Relaxed structures: YAgTe2

Films of YAgTe2 with (100) faces were cut to different thicknesses. Each has the bulk's composition, and bare surfaces. Indices refer to the conventional cell of the ordered crystal (P-421m). The in-plane lattice was held at the bulk's, and all atoms relaxed.

YAgTe2 (P-421m), relaxed in PBEsol (GPAW):
{"group": "P-42_1m", "cell": {"a": 6.902, "c": 4.702}, "sites": [["Ag", "2a", 0, 0, 0], ["Te", "4e", 0.2022, 0.7022, 0.7002], ["Y", "2c", 0, 0.5, 0.1812]]}

The (100) surface of YAgTe2 (P-421m), 6.9 Å film, relaxed in PBEsol (GPAW):
8
Lattice="6.9017 0 0 0 4.7024 0 0 0 19.262" pbc="T T F"
Te 5.005 1.175 6.231
Y 3.988 3.527 7.727
Ag 6.178 1.175 8.664
Te 2.083 1.176 9.003
Te 5.534 3.527 10.259
Ag 2.728 3.528 10.598
Y 0.537 1.176 11.535
Te 1.554 3.527 13.031

The (100) surface of YAgTe2 (P-421m), 10.4 Å film, relaxed in PBEsol (GPAW):
12
Lattice="6.9017 0 0 0 4.7024 0 0 0 22.7234" pbc="T T F"
Te 4.666 1.113 6.151
Y 3.651 3.489 7.723
Ag 6.264 0.792 8.274
Te 2 1.149 9.076
Te 5.44 3.338 10.026
Ag 3.451 0.058 11.362
Y 0 0.947 11.362
Te 1.462 3.338 12.697
Te 4.902 1.149 13.648
Ag 0.638 0.792 14.449
Y 3.251 3.489 15.001
Te 2.236 1.113 16.573

The (100) surface of YAgTe2 (P-421m), 13.8 Å film, relaxed in PBEsol (GPAW):
16
Lattice="6.9017 0 0 0 4.7024 0 0 0 26.1849" pbc="T T F"
Te 4.801 1.13 6.148
Y 3.802 3.496 7.718
Ag 6.297 0.881 8.362
Te 2.104 1.15 9.033
Te 5.555 3.37 10.051
Ag 3.372 4.649 11.288
Y 0.233 0.94 11.385
Te 1.443 3.334 12.858
Te 4.893 1.369 13.327
Y 3.684 3.763 14.8
Ag 6.823 0.053 14.897
Te 2.104 1.332 16.134
Te 5.555 3.552 17.152
Ag 2.846 3.821 17.822
Y 0.351 1.206 18.466
Te 1.35 3.572 20.037

The (100) surface of YAgTe2 (P-421m), 17.3 Å film, relaxed in PBEsol (GPAW):
20
Lattice="6.9017 0 0 0 4.7024 0 0 0 29.6463" pbc="T T F"
Te 4.675 1.114 6.157
Y 3.667 3.484 7.725
Ag 6.207 0.822 8.339
Te 1.99 1.142 9.059
Te 5.427 3.34 10.048
Ag 3.329 0.01 11.345
Y 0.074 0.898 11.381
Te 1.376 3.29 12.79
Te 4.825 1.391 13.397
Ag 0 0.047 14.823
Y 3.451 3.843 14.823
Te 2.077 1.391 16.25
Te 5.526 3.29 16.856
Ag 3.573 0.01 18.301
Y 6.828 0.898 18.265
Te 1.474 3.34 19.599
Te 4.912 1.142 20.587
Ag 0.694 0.822 21.307
Y 3.235 3.484 21.921
Te 2.227 1.114 23.489
